Relaxed structures: VSn2

The crystal structure of VSn2 was changed from P6422 to I4/mcm, Fddd or P6222. The composition was held, and the atoms and the lattice relaxed within each structure's symmetry.

VSn2 (P6422), spin-polarized, relaxed in r2SCAN (VASP):
{"group": "P6_422", "cell": {"a": 5.262, "c": 7.402}, "sites": [["Sn", "6i", 0.1694, 0.3389, 0], ["V", "3c", 0, 0.5, "1/3"]]}

VSn2 (P6422), spin-polarized, relaxed in BEEF-vdW (VASP):
{"group": "P6_422", "cell": {"a": 5.311, "c": 7.45}, "sites": [["Sn", "6i", 0.1701, 0.3402, 0], ["V", "3c", 0, 0.5, "1/3"]]}

VSn2 (I4/mcm), relaxed in r2SCAN (VASP):
{"group": "I4/mcm", "cell": {"a": 6.766, "c": 5.274}, "sites": [["Sn", "8h", 0.1636, 0.3364, 0.5], ["V", "4a", 0, 0, 0.25]]}

VSn2 (I4/mcm), relaxed in PBEsol (GPAW):
{"group": "I4/mcm", "cell": {"a": 6.693, "c": 5.25}, "sites": [["Sn", "8h", 0.1631, 0.3369, 0.5], ["V", "4a", 0, 0, 0.25]]}

VSn2 (I4/mcm), relaxed in BEEF-vdW (VASP):
{"group": "I4/mcm", "cell": {"a": 6.821, "c": 5.337}, "sites": [["Sn", "8h", 0.1634, 0.3366, 0.5], ["V", "4a", 0, 0, 0.25]]}

VSn2 (Fddd), relaxed in BEEF-vdW (VASP):
{"group": "Fddd", "origin": 2, "cell": {"a": 5.548, "b": 9.515, "c": 18.842}, "sites": [["Sn", "16f", 0.125, 0.2912, 0.625], ["Sn", "16g", 0.125, 0.125, 0.0411], ["V", "16g", 0.125, 0.125, 0.4974]]}

VSn2 (P6222), spin-polarized, relaxed in BEEF-vdW (VASP):
{"group": "P6_222", "cell": {"a": 5.311, "c": 7.45}, "sites": [["Sn", "6i", 0.1701, 0.3402, 0], ["V", "3c", 0, 0.5, "2/3"]]}
